Relaxed structures: WMoS4

In WMoS4, every Mo atom was replaced by Nb, Sn or Re. Each began in the structure of WMoS4, and the atoms and the lattice relaxed within its symmetry.

WNbS4 (P-6m2), relaxed in r2SCAN+D3(BJ) (VASP):
{"group": "P-6m2", "cell": {"a": 3.247, "c": 12.238}, "sites": [["Nb", "1e", "2/3", "1/3", 0], ["S", "2h", "1/3", "2/3", 0.129], ["S", "2i", "2/3", "1/3", 0.3748], ["W", "1d", "1/3", "2/3", 0.5]]}

WSnS4 (P-6m2), relaxed in r2SCAN+D3(BJ) (VASP):
{"group": "P-6m2", "cell": {"a": 3.367, "c": 12.263}, "sites": [["S", "2h", "1/3", "2/3", 0.1326], ["S", "2i", "2/3", "1/3", 0.3777], ["Sn", "1e", "2/3", "1/3", 0], ["W", "1d", "1/3", "2/3", 0.5]]}

WSnS4 (P-6m2), relaxed in r2SCAN+rVV10 (VASP):
{"group": "P-6m2", "cell": {"a": 3.366, "c": 12.309}, "sites": [["S", "2h", "1/3", "2/3", 0.1324], ["S", "2i", "2/3", "1/3", 0.3782], ["Sn", "1e", "2/3", "1/3", 0], ["W", "1d", "1/3", "2/3", 0.5]]}

WReS4 (P-6m2), unstable to distortion according to a learned potential, relaxed in r2SCAN+D3(BJ) (VASP):
{"group": "P-6m2", "cell": {"a": 3.207, "c": 12.15}, "sites": [["Re", "1e", "2/3", "1/3", 0], ["S", "2h", "1/3", "2/3", 0.1228], ["S", "2i", "2/3", "1/3", 0.3725], ["W", "1d", "1/3", "2/3", 0.5]]}

WReS4 (P-6m2), unstable to distortion according to a learned potential, relaxed in rev-vdW-DF2 (VASP):
{"group": "P-6m2", "cell": {"a": 3.168, "c": 12.25}, "sites": [["Re", "1e", "2/3", "1/3", 0], ["S", "2h", "1/3", "2/3", 0.1277], ["S", "2i", "2/3", "1/3", 0.3709], ["W", "1d", "1/3", "2/3", 0.5]]}
